Cs2Na3CoO4 (Ibam)

The starting structure is that of Cs2Li3GaO4 (Ibam), with Ga replaced by Co, and Li replaced by Na.

Method
VASP relaxed the atoms and the lattice in PBE+U, with PBE PAW potentials (O, Na_pv, Co, Cs_sv), a 520 eV cutoff, Gaussian smearing of 0.05 eV, U = 3.32 eV on Co d and 4×4×4 k-points along the computed cell's own vectors. r2SCAN was run once at that geometry, with no U, from the same starting spins. The spins are collinear and spin–orbit coupling is left out, so no moment has an orbital part. An atom's moment is the part within a sphere round it, so the atoms' moments needn't add up to the cell's. In a test, such moments on V to Ni lay typically 0.2 to 0.4 μB from measured ordered moments. In a test, a search of spin orders like the one below ended with antiparallel spins for three in four known antiferromagnets, and with parallel ones for seven in eight ferromagnets.

Computing times, on virtual CPUs of a shared server
Method | k-points | Work | Runs | Total CPU time
PBE+U (VASP) | 4×4×4 | 1 cell of 20 atoms, relaxed | 17 | 5.6 h
r2SCAN (VASP) | 4×4×4 | 1 cell of 20 atoms, fixed geometry | 1 | 65 min
A total includes any relaxation, mostly from another method's geometry, and further runs for band edges, spin states, other properties or references, whose cells and meshes can differ.

The PBE+U formation energy is against the pure elements, each relaxed by the same method but with no U on Co. It includes the fitted corrections of Wang et al. (2021) that the Materials Project uses: −0.687 eV for each O and −1.638 eV for each Co. In a test on known compounds, such values lay typically 0.05 eV per atom from measured enthalpies, and over 0.18 in one case of ten. It doesn't show whether the crystal is stable against other compounds.

Results
Net spin moment of the 20-atom cell: PBE+U gives 0.00 μB, r2SCAN gives 0.00 μB
Formation energy: PBE+U gives −1.475 eV/atom
Volume: PBE+U gives 19.43 Å³ per atom

In PBE+U the state given has antiparallel spins that cancel, and a gap at the computed k-points. Its spins started with sizes of 4 μB on Co. The crystal was first relaxed from a start with parallel spins, and one other pattern of signs was then tried at that geometry. That lay 4 meV per atom of Co below the first state, so it was relaxed in its turn and is the one given. The first had parallel spins, with a net moment of 8.00 μB for this cell. So small a difference leaves the true order open. The same was done from low starting moments on Co, which ended 37 meV per atom higher, with up to 1.9 μB on Co. The relaxation kept the symmetry of the atoms and their starting spins. Any distortions of under 0.02 Å were then averaged out.

Structure
The crystal is orthorhombic (Ibam). Its 20-atom cell in extended XYZ format, in Å:
20
Lattice="-2.834 5.5956 6.1256 2.834 -5.5956 6.1256 2.834 5.5956 -6.1256" pbc="T T T"
O 4.516 -1.191 2.115
O 1.152 -1.191 4.011
O 1.682 6.787 2.115
O 1.152 -1.191 8.24
O -1.682 6.787 4.011
O 1.682 4.405 4.011
O 1.682 6.787 -2.115
O 1.152 1.191 2.115
Na 2.834 2.673 3.063
Na 0 8.268 3.063
Na 2.834 -2.673 3.063
Na 2.834 0 3.063
Na 0 2.923 3.063
Na 0 5.596 3.063
Co 0 0 9.188
Co 0 0 3.063
Cs 1.586 4.281 0
Cs 1.248 1.315 6.126
Cs -1.586 4.281 6.126
Cs 4.42 1.315 0

Spin moments in μB, in the same order of atoms:
PBE+U: −0.19 −0.19 0.19 0.19 0.19 0.19 −0.19 −0.19 0.00 0.00 0.00 0.00 0.00 0.00 2.93 −2.93 0.00 0.00 0.00 0.00
r2SCAN: −0.22 −0.22 0.22 0.22 0.22 0.22 −0.22 −0.22 0.00 0.00 0.00 0.00 0.00 0.00 2.88 −2.88 0.00 0.00 0.00 0.00